Tetragonal BaTiO2S from first principles

The starting structure is that of BaTiO3 (P4mm), with 1/3 of the O replaced by S in one ordered arrangement.

How was it computed?
PBEsol: plane-wave DFT, gave the structure
HSE06: hybrid DFT, at the PBEsol geometry
MACE-MPA-0: machine-learned potential, relaxed for itself
r2SCAN: meta-GGA DFT, relaxed for itself

Computing times, on virtual CPUs of a shared Intel Xeon (Granite Rapids) server
Method | k-points | One run
PBEsol | 10×10×7 | 23 s on 1 CPU
r2SCAN | 10×10×7 | 51 s on 1 CPU
HSE06 | 6×6×4 | 3.3 min on 1 CPU
MACE-MPA-0 | n/a | under 1 s on 1 CPU
One run is the wall time to compute the 5-atom cell from scratch, at fixed geometry with those k-points, plus any analysis of its bands, orbitals and charges, which differs between methods.

A machine-learned potential finds that this structure, once disturbed, distorts and gains at least 120 meV per atom. The formation energy's elemental references include the S8 molecule.

Where are the atoms?
The crystal is tetragonal (P4mm). Its primitive cell in extended XYZ format, in Å:
5
Lattice="3.8369 0 0 0 3.8369 0 0 0 6.0112" pbc="T T T"
O 0 1.918 0.15
O 1.918 0 0.15
S 0 0 2.882
Ti 0 0 0.638
Ba 1.918 1.918 4.355

Ba has 4 O at 2.64 Å; Ti has 4 O at 1.98 and 1 S at 2.24 Å.

What does the calculation predict?
Band gap (eV): PBEsol gives 1.50, HSE06 gives 2.48, r2SCAN gives 1.74
Formation energy (eV/atom): PBEsol gives −2.594, MACE-MPA-0 gives −2.612, r2SCAN gives −2.786
Volume per atom (Å³): PBEsol gives 17.70, MACE-MPA-0 gives 18.62, r2SCAN gives 18.18
Harmonic-mean electron mass (m_e): PBEsol gives 0.719, r2SCAN gives 0.719
Highest TO phonon at Γ (cm⁻¹): PBEsol gives 449, MACE-MPA-0 gives 417

In PBEsol the gap is direct; the valence edge is mainly O p; the conduction edge is mainly Ti d.

What is known of its stability?
At 0 K, PBEsol finds it unstable, with imaginary vibration at the zone centre (down to 128i cm⁻¹).